Relaxed structures: Ba2CuTlO5

Biaxial strain was applied to Ba2CuTlO5 in the (001) plane. Positive strain is tensile. The atoms and the rest of the lattice relaxed, so that the only stress is the imposed one.

Ba2CuTlO5 (P4/mmm), unstable to distortion according to a learned potential, relaxed in PBE (VASP):
{"group": "P4/mmm", "cell": {"a": 3.84, "c": 9.793}, "sites": [["Ba", "2h", 0.5, 0.5, 0.2807], ["Cu", "1b", 0, 0, 0.5], ["O", "1c", 0.5, 0.5, 0], ["O", "2e", 0, 0.5, 0.5], ["O", "2g", 0, 0, 0.2125], ["Tl", "1a", 0, 0, 0]]}

Ba2CuTlO5 (P4/mmm), +1% biaxial strain in the (001) plane, relaxed in PBE (VASP):
{"group": "P4/mmm", "cell": {"a": 3.878, "c": 9.696}, "sites": [["Ba", "2h", 0.5, 0.5, 0.2815], ["Cu", "1b", 0, 0, 0.5], ["O", "1c", 0.5, 0.5, 0], ["O", "2e", 0, 0.5, 0.5], ["O", "2g", 0, 0, 0.2141], ["Tl", "1a", 0, 0, 0]]}

Ba2CuTlO5 (P4/mmm), +2% biaxial strain in the (001) plane, relaxed in PBE (VASP):
{"group": "P4/mmm", "cell": {"a": 3.917, "c": 9.598}, "sites": [["Ba", "2h", 0.5, 0.5, 0.2823], ["Cu", "1b", 0, 0, 0.5], ["O", "1c", 0.5, 0.5, 0], ["O", "2e", 0, 0.5, 0.5], ["O", "2g", 0, 0, 0.2158], ["Tl", "1a", 0, 0, 0]]}

Ba2CuTlO5 (P4/mmm), +3% biaxial strain in the (001) plane, relaxed in PBE (VASP):
{"group": "P4/mmm", "cell": {"a": 3.955, "c": 9.498}, "sites": [["Ba", "2h", 0.5, 0.5, 0.2834], ["Cu", "1b", 0, 0, 0.5], ["O", "1c", 0.5, 0.5, 0], ["O", "2e", 0, 0.5, 0.5], ["O", "2g", 0, 0, 0.2178], ["Tl", "1a", 0, 0, 0]]}

Ba2CuTlO5 (P4/mmm), +3% biaxial strain in the (001) plane, other dimensions held, relaxed in PBE (VASP):
{"group": "P4/mmm", "cell": {"a": 3.955, "c": 9.793}, "sites": [["Ba", "2h", 0.5, 0.5, 0.2816], ["Cu", "1b", 0, 0, 0.5], ["O", "1c", 0.5, 0.5, 0], ["O", "2e", 0, 0.5, 0.5], ["O", "2g", 0, 0, 0.212], ["Tl", "1a", 0, 0, 0]]}
